Relaxed structures: MgCdS2

In MgCdS2, a fraction x of the Cd atoms was replaced by Zn. Every composition used one cell of 16 atoms with 4 of these sites, and the atoms and the lattice relaxed.

Mg4ZnCd3S8 (P1), relaxed in PBEsol (VASP):
16
Lattice="-4.0214 0.0104 -6.5231 4.0295 0.0075 -6.5281 4.028 -6.9783 0.0071" pbc="T T T"
S 4.07 -5.771 -10.687
S 2.121 -2.257 -10.544
Cd -0.007 -1.129 -9.793
Cd 2.036 -4.649 -9.743
S 6.02 -4.694 -7.36
S 3.987 -1.14 -7.432
S 0.055 -1.111 -7.286
S 2.044 -4.633 -7.218
Mg -0.001 -5.809 -6.6
Mg 4.043 -5.808 -6.459
Cd -2.013 -2.311 -6.539
Mg 2.024 -2.296 -6.513
S 3.994 -5.902 -4.003
S 1.909 -2.298 -4.047
Mg 2.001 -4.642 -3.28
Zn 0.008 -1.155 -3.253

Mg4ZnCd3S8 (P1), relaxed in r2SCAN (VASP):
16
Lattice="-4.043 0.0045 -6.5564 4.0459 0.0081 -6.5582 4.0413 -7.0011 0.0058" pbc="T T T"
S 4.092 -5.788 -10.746
S 2.132 -2.264 -10.598
Cd 2.037 -4.67 -9.792
Cd -0.012 -1.139 -9.841
S 3.989 -1.135 -7.457
S 6.042 -4.725 -7.402
S 0.063 -1.113 -7.314
S 2.044 -4.652 -7.247
Mg -0.007 -5.83 -6.629
Cd -2.027 -2.326 -6.581
Mg 4.053 -5.829 -6.496
Mg 2.027 -2.309 -6.539
S 1.913 -2.318 -4.067
S 4 -5.915 -4.037
Mg 2.005 -4.665 -3.296
Zn 0.004 -1.154 -3.263

Mg2ZnCdS4 (Cm), relaxed in HSE06 (VASP):
{"group": "Cm", "cell": {"a": 13.008, "b": 8.013, "c": 9.516, "beta": 133.09}, "sites": [["Cd", "4b", 0.0838, 0.2518, 0.1655], ["Mg", "2a", 0.3349, 0.5, 0.6647], ["Mg", "2a", 0.4145, 0, 0.3372], ["Mg", "4b", 0.1638, 0.2511, 0.8286], ["S", "2a", 0.0148, 0.5, 0.6676], ["S", "2a", 0.0198, 0, 0.6589], ["S", "2a", 0.1045, 0.5, 0.3444], ["S", "2a", 0.1087, 0, 0.3489], ["S", "4b", 0.2814, 0.2572, 0.1688], ["S", "4b", 0.3484, 0.2457, 0.8195], ["Zn", "2a", 0.3318, 0, 0.6667], ["Zn", "2a", 0.4207, 0.5, 0.3369]]}

Mg2ZnCdS4 (Cm), relaxed in PBEsol (VASP):
{"group": "Cm", "cell": {"a": 12.927, "b": 7.966, "c": 9.453, "beta": 133.12}, "sites": [["Cd", "4b", 0.4184, 0.2521, 0.8342], ["Mg", "2a", 0.0761, 0.5, 0.6632], ["Mg", "2a", 0.1711, 0.5, 0.3355], ["Mg", "4b", 0.3352, 0.2484, 0.1713], ["S", "2a", 0.2598, 0, 0.651], ["S", "2a", 0.2602, 0.5, 0.6569], ["S", "2a", 0.3453, 0, 0.3323], ["S", "2a", 0.3633, 0.5, 0.3435], ["S", "4b", 0.0295, 0.2443, 0.1803], ["S", "4b", 0.1116, 0.2403, 0.8299], ["Zn", "2a", 0.0846, 0, 0.663], ["Zn", "2a", 0.1646, 0, 0.3334]]}

Mg2ZnCdS4 (Cm), relaxed in r2SCAN (VASP):
{"group": "Cm", "cell": {"a": 12.989, "b": 7.987, "c": 9.498, "beta": 133.12}, "sites": [["Cd", "4b", 0.0841, 0.252, 0.1656], ["Mg", "2a", 0.3355, 0.5, 0.6651], ["Mg", "2a", 0.4143, 0, 0.3376], ["Mg", "4b", 0.1637, 0.2512, 0.8283], ["S", "2a", 0.0138, 0.5, 0.6676], ["S", "2a", 0.0194, 0, 0.6576], ["S", "2a", 0.1046, 0.5, 0.3454], ["S", "2a", 0.1088, 0, 0.35], ["S", "4b", 0.282, 0.258, 0.1691], ["S", "4b", 0.3481, 0.2449, 0.8189], ["Zn", "2a", 0.3314, 0, 0.6662], ["Zn", "2a", 0.4209, 0.5, 0.3367]]}

Mg4Zn3CdS8 (P1), relaxed in PBEsol (VASP):
16
Lattice="-3.9537 -0.0108 -6.4018 3.9384 0.0089 -6.3923 3.929 -6.8097 0.0038" pbc="T T T"
S 1.868 -2.312 -10.397
S 3.883 -5.705 -10.273
Zn 1.938 -4.541 -9.62
Zn -0.033 -1.157 -9.58
S 1.926 -4.544 -7.282
S -0.091 -1.185 -7.228
S 5.917 -4.459 -7.124
S 4.002 -1.144 -7.081
Mg 3.914 -5.666 -6.467
Mg 1.954 -2.273 -6.452
Zn -1.987 -2.281 -6.358
Mg -0.012 -5.667 -6.336
S 3.978 -5.58 -4.024
S 2.07 -2.262 -4.023
Mg 1.971 -4.52 -3.159
Cd 0.005 -1.13 -3.194

Mg4Zn3CdS8 (P1), relaxed in r2SCAN (VASP):
16
Lattice="-3.9636 -0.0069 -6.4278 3.9538 0.008 -6.4217 3.9457 -6.8364 0.0037" pbc="T T T"
S 1.875 -2.327 -10.445
S 3.908 -5.72 -10.332
Zn 1.95 -4.565 -9.654
Zn -0.028 -1.157 -9.625
S 1.941 -4.558 -7.302
S -0.073 -1.177 -7.254
S 5.941 -4.484 -7.168
S 4.013 -1.144 -7.103
Mg 3.935 -5.682 -6.489
Mg 1.967 -2.281 -6.474
Mg -0.007 -5.683 -6.369
Zn -1.984 -2.287 -6.387
S 3.985 -5.596 -4.046
S 2.077 -2.28 -4.042
Mg 1.98 -4.537 -3.175
Cd 0.004 -1.133 -3.204

MgZnS2 (Cm), relaxed in HSE06 (VASP):
{"group": "Cm", "cell": {"a": 12.754, "b": 7.849, "c": 9.321, "beta": 133.14}, "sites": [["Mg", "2a", 0.0811, 0.5, 0.6681], ["Mg", "2a", 0.1708, 0.5, 0.3369], ["Mg", "4b", 0.3326, 0.2492, 0.1657], ["S", "2a", 0.274, 0, 0.6689], ["S", "2a", 0.2758, 0.5, 0.6747], ["S", "2a", 0.3507, 0, 0.334], ["S", "2a", 0.3639, 0.5, 0.3427], ["S", "4b", 0.0232, 0.246, 0.163], ["S", "4b", 0.1002, 0.2432, 0.8294], ["Zn", "2a", 0.0871, 0, 0.669], ["Zn", "2a", 0.1655, 0, 0.3339], ["Zn", "4b", 0.4168, 0.2521, 0.8328]]}

MgZnS2 (Cm), relaxed in PBEsol (VASP):
{"group": "Cm", "cell": {"a": 12.678, "b": 7.791, "c": 9.259, "beta": 133.14}, "sites": [["Mg", "2a", 0.0807, 0.5, 0.6684], ["Mg", "2a", 0.1718, 0.5, 0.3377], ["Mg", "4b", 0.3323, 0.2489, 0.165], ["S", "2a", 0.2744, 0, 0.6694], ["S", "2a", 0.277, 0.5, 0.6769], ["S", "2a", 0.3488, 0, 0.3342], ["S", "2a", 0.3667, 0.5, 0.3456], ["S", "4b", 0.0234, 0.2448, 0.1616], ["S", "4b", 0.0984, 0.2411, 0.828], ["Zn", "2a", 0.0887, 0, 0.6699], ["Zn", "2a", 0.1649, 0, 0.3342], ["Zn", "4b", 0.4166, 0.2523, 0.8323]]}

MgZnS2 (Cm), relaxed in r2SCAN (VASP):
{"group": "Cm", "cell": {"a": 12.722, "b": 7.816, "c": 9.29, "beta": 133.16}, "sites": [["Mg", "2a", 0.0813, 0.5, 0.6689], ["Mg", "2a", 0.1715, 0.5, 0.3373], ["Mg", "4b", 0.3328, 0.249, 0.1659], ["S", "2a", 0.2736, 0, 0.6683], ["S", "2a", 0.2762, 0.5, 0.6756], ["S", "2a", 0.3502, 0, 0.3347], ["S", "2a", 0.3653, 0.5, 0.3443], ["S", "4b", 0.023, 0.2458, 0.1621], ["S", "4b", 0.0996, 0.2422, 0.8293], ["Zn", "2a", 0.088, 0, 0.6696], ["Zn", "2a", 0.1648, 0, 0.3325], ["Zn", "4b", 0.4165, 0.252, 0.832]]}
